BaSrAu2S2H2 (P4mm)

This crystal was derived from BaSrCu2S2F2 (P4mm) by replacing Cu by Au, then replacing F by H.

Method
Structure relaxed by r2SCAN in the program VASP. Also run on that structure: the hybrid HSE06 (VASP). Relaxed separately: PBEsol (GPAW).

Computing times, on virtual CPUs of a shared Intel Xeon server
Method | k-points | One run
r2SCAN (VASP) | 6×6×3 | not given
PBEsol (GPAW) | 6×6×3 | 1.9 min on 2 CPUs
TM (VASP) | 6×6×3 | not given
HSE06 (VASP) | 3×3×2 | not given
One run is the wall time to compute the 8-atom cell from scratch, at fixed geometry with those k-points, plus any analysis of its bands, orbitals and charges, which differs between methods.

A machine-learned potential finds that this structure, once disturbed, distorts and gains at least 158 meV per atom. The formation energy's elemental references include the S8 molecule.

Properties
Property | r2SCAN | HSE06 | PBEsol
Band gap (eV) | 0.80 | 1.49 | 0.52
Formation energy (eV/atom) | −0.762 | n/a | −0.679
Volume per atom (Å³) | 19.54 | n/a | 18.78
Harmonic-mean electron mass (m_e) | 0.273 | n/a | n/a
Harmonic-mean hole mass (m_e) | 0.95 | n/a | n/a

In r2SCAN the gap is direct; the valence edge is mainly S p and Au d; the conduction edge is mainly S p and Au s.

Stability
At 0 K, the machine-learned potential PET-MAD-S 1.6 finds it unstable, with imaginary vibration at the zone centre (down to 84i cm⁻¹).

Structure
data_BaSrAu2S2H2
_symmetry_space_group_name_H-M 'P4mm'
_symmetry_Int_Tables_number 99
_cell_length_a 4.168
_cell_length_b 4.168
_cell_length_c 8.998
_cell_angle_alpha 90
_cell_angle_beta 90
_cell_angle_gamma 90
loop_
_atom_site_label
_atom_site_fract_x
_atom_site_fract_y
_atom_site_fract_z
H1 0 0.5 0.1911
S1 0 0 0.4785
S2 0.5 0.5 0.8644
Au1 0 0.5 0.6664
Sr1 0.5 0.5 0.3429
Ba1 0 0 0.0122

Ba has 4 H at 2.63 Å; Sr has 4 H at 2.49 and 4 S at 3.19 Å.